Relaxed structures: Ca2Sn3O8

In Ca2Sn3O8, a fraction x of the Ca atoms was replaced by Sr. Every composition used one cell of 13 atoms with 2 of these sites, and the atoms and the lattice relaxed.

Ca2Sn3O8 (C2/m), relaxed in LDA (VASP):
{"group": "C2/m", "cell": {"a": 11.195, "b": 6.31, "c": 5.302, "beta": 110.73}, "sites": [["Ca", "4i", 0.2199, 0.5, 0.1537], ["O", "4i", 0.1031, 0, 0.4157], ["O", "4i", 0.1093, 0.5, 0.4392], ["O", "8j", 0.111, 0.2208, 0.8989], ["Sn", "2a", 0, 0, 0], ["Sn", "4h", 0, 0.262, 0.5]]}

Ca2Sn3O8 (C2/m), relaxed in mBEEF (VASP):
{"group": "C2/m", "cell": {"a": 11.477, "b": 6.375, "c": 5.359, "beta": 110.45}, "sites": [["Ca", "4i", 0.2218, 0.5, 0.158], ["O", "4i", 0.1, 0, 0.4123], ["O", "4i", 0.1078, 0.5, 0.4437], ["O", "8j", 0.1079, 0.2202, 0.896], ["Sn", "2a", 0, 0, 0], ["Sn", "4h", 0, 0.262, 0.5]]}

Ca2Sn3O8 (C2/m), relaxed in r2SCAN+D3(BJ)-ATM (our DFT code):
{"group": "C2/m", "cell": {"a": 11.322, "b": 6.336, "c": 5.324, "beta": 110.65}, "sites": [["Ca", "4i", 0.2198, 0.5, 0.1548], ["O", "4i", 0.1017, 0, 0.414], ["O", "4i", 0.1086, 0.5, 0.4422], ["O", "8j", 0.1091, 0.2208, 0.8977], ["Sn", "2a", 0, 0, 0], ["Sn", "4h", 0, 0.2619, 0.5]]}

Ca2Sn3O8 (C2/m), relaxed in B3LYP (our DFT code):
{"group": "C2/m", "cell": {"a": 11.442, "b": 6.406, "c": 5.382, "beta": 110.47}, "sites": [["Ca", "4i", 0.2188, 0.5, 0.1541], ["O", "4i", 0.1003, 0, 0.412], ["O", "4i", 0.1063, 0.5, 0.4384], ["O", "8j", 0.1085, 0.22, 0.8954], ["Sn", "2a", 0, 0, 0], ["Sn", "4h", 0, 0.262, 0.5]]}

SrCaSn3O8 (Cm), relaxed in PBEsol (our DFT code):
{"group": "Cm", "cell": {"a": 11.565, "b": 6.399, "c": 5.376, "beta": 110.38}, "sites": [["Ca", "2a", 0.2205, 0.5, 0.159], ["O", "2a", 0.1007, 0, 0.4109], ["O", "2a", 0.1089, 0.5, 0.4409], ["O", "2a", 0.392, 0, 0.5389], ["O", "2a", 0.4004, 0.5, 0.5892], ["O", "4b", 0.1049, 0.2261, 0.8987], ["O", "4b", 0.3917, 0.2869, 0.1096], ["Sn", "2a", 0.4994, 0.5, 0.9995], ["Sn", "4b", 0.0013, 0.2613, 0.4995], ["Sr", "2a", 0.2821, 0, 0.8459]]}

SrCaSn3O8 (Cm), relaxed in LDA (VASP):
{"group": "Cm", "cell": {"a": 11.439, "b": 6.362, "c": 5.341, "beta": 110.53}, "sites": [["Ca", "2a", 0.2211, 0.5, 0.1593], ["O", "2a", 0.101, 0, 0.4119], ["O", "2a", 0.1094, 0.5, 0.4402], ["O", "2a", 0.3912, 0, 0.5377], ["O", "2a", 0.4001, 0.5, 0.5881], ["O", "4b", 0.1053, 0.2265, 0.8997], ["O", "4b", 0.3911, 0.2876, 0.1092], ["Sn", "2a", 0.4994, 0.5, 0.9995], ["Sn", "4b", 0.0014, 0.2614, 0.4995], ["Sr", "2a", 0.2822, 0, 0.8465]]}

SrCaSn3O8 (Cm), relaxed in mBEEF (VASP):
{"group": "Cm", "cell": {"a": 11.698, "b": 6.418, "c": 5.399, "beta": 110.26}, "sites": [["Ca", "2a", 0.2218, 0.5, 0.161], ["O", "2a", 0.098, 0, 0.4089], ["O", "2a", 0.1079, 0.5, 0.4442], ["O", "2a", 0.3935, 0, 0.5386], ["O", "2a", 0.4023, 0.5, 0.5905], ["O", "4b", 0.1025, 0.2249, 0.8964], ["O", "4b", 0.3938, 0.2867, 0.111], ["Sn", "2a", 0.4991, 0.5, 0.9991], ["Sn", "4b", 0.0014, 0.2612, 0.4993], ["Sr", "2a", 0.2821, 0, 0.8444]]}

SrCaSn3O8 (Cm), relaxed in r2SCAN+D3(BJ)-ATM (our DFT code):
{"group": "Cm", "cell": {"a": 11.573, "b": 6.387, "c": 5.363, "beta": 110.46}, "sites": [["Ca", "2a", 0.2209, 0.5, 0.1603], ["O", "2a", 0.0996, 0, 0.4105], ["O", "2a", 0.1087, 0.5, 0.4431], ["O", "2a", 0.3922, 0, 0.5362], ["O", "2a", 0.4011, 0.5, 0.5896], ["O", "4b", 0.1036, 0.2261, 0.8982], ["O", "4b", 0.3931, 0.2871, 0.1101], ["Sn", "2a", 0.4994, 0.5, 0.9995], ["Sn", "4b", 0.0013, 0.2614, 0.4995], ["Sr", "2a", 0.2821, 0, 0.8451]]}

SrCaSn3O8 (Cm), relaxed in B3LYP (our DFT code):
{"group": "Cm", "cell": {"a": 11.709, "b": 6.458, "c": 5.419, "beta": 110.38}, "sites": [["Ca", "2a", 0.2194, 0.5, 0.1591], ["O", "2a", 0.0983, 0, 0.4092], ["O", "2a", 0.1066, 0.5, 0.4396], ["O", "2a", 0.395, 0, 0.5421], ["O", "2a", 0.4025, 0.5, 0.5913], ["O", "4b", 0.1032, 0.2247, 0.8961], ["O", "4b", 0.3938, 0.2872, 0.1116], ["Sn", "2a", 0.4992, 0.5, 0.9995], ["Sn", "4b", 0.0012, 0.2615, 0.4994], ["Sr", "2a", 0.2825, 0, 0.8448]]}

SrCaSn3O8 (Cm), relaxed in HSE06 (our DFT code):
{"group": "Cm", "cell": {"a": 11.614, "b": 6.388, "c": 5.367, "beta": 110.32}, "sites": [["Ca", "2a", 0.2201, 0.5, 0.1596], ["O", "2a", 0.0985, 0, 0.4094], ["O", "2a", 0.1071, 0.5, 0.4413], ["O", "2a", 0.3942, 0, 0.5405], ["O", "2a", 0.4023, 0.5, 0.5909], ["O", "4b", 0.1031, 0.2248, 0.8964], ["O", "4b", 0.3938, 0.2871, 0.1112], ["Sn", "2a", 0.4993, 0.5, 0.9995], ["Sn", "4b", 0.0012, 0.2611, 0.4995], ["Sr", "2a", 0.2822, 0, 0.8447]]}

Sr2Sn3O8 (C2/m), relaxed in r2SCAN+D3(BJ)-ATM (our DFT code):
{"group": "C2/m", "cell": {"a": 11.883, "b": 6.419, "c": 5.395, "beta": 110.44}, "sites": [["O", "4i", 0.0968, 0, 0.4085], ["O", "4i", 0.1073, 0.5, 0.4633], ["O", "8j", 0.1014, 0.2185, 0.8919], ["Sn", "2a", 0, 0, 0], ["Sn", "4h", 0, 0.2609, 0.5], ["Sr", "4i", 0.2197, 0.5, 0.1615]]}

Sr2Sn3O8 (C2/m), relaxed in B3LYP (our DFT code):
{"group": "C2/m", "cell": {"a": 12.019, "b": 6.494, "c": 5.45, "beta": 110.47}, "sites": [["O", "4i", 0.0957, 0, 0.4075], ["O", "4i", 0.1049, 0.5, 0.4585], ["O", "8j", 0.101, 0.2176, 0.8904], ["Sn", "2a", 0, 0, 0], ["Sn", "4h", 0, 0.2612, 0.5], ["Sr", "4i", 0.2187, 0.5, 0.1614]]}
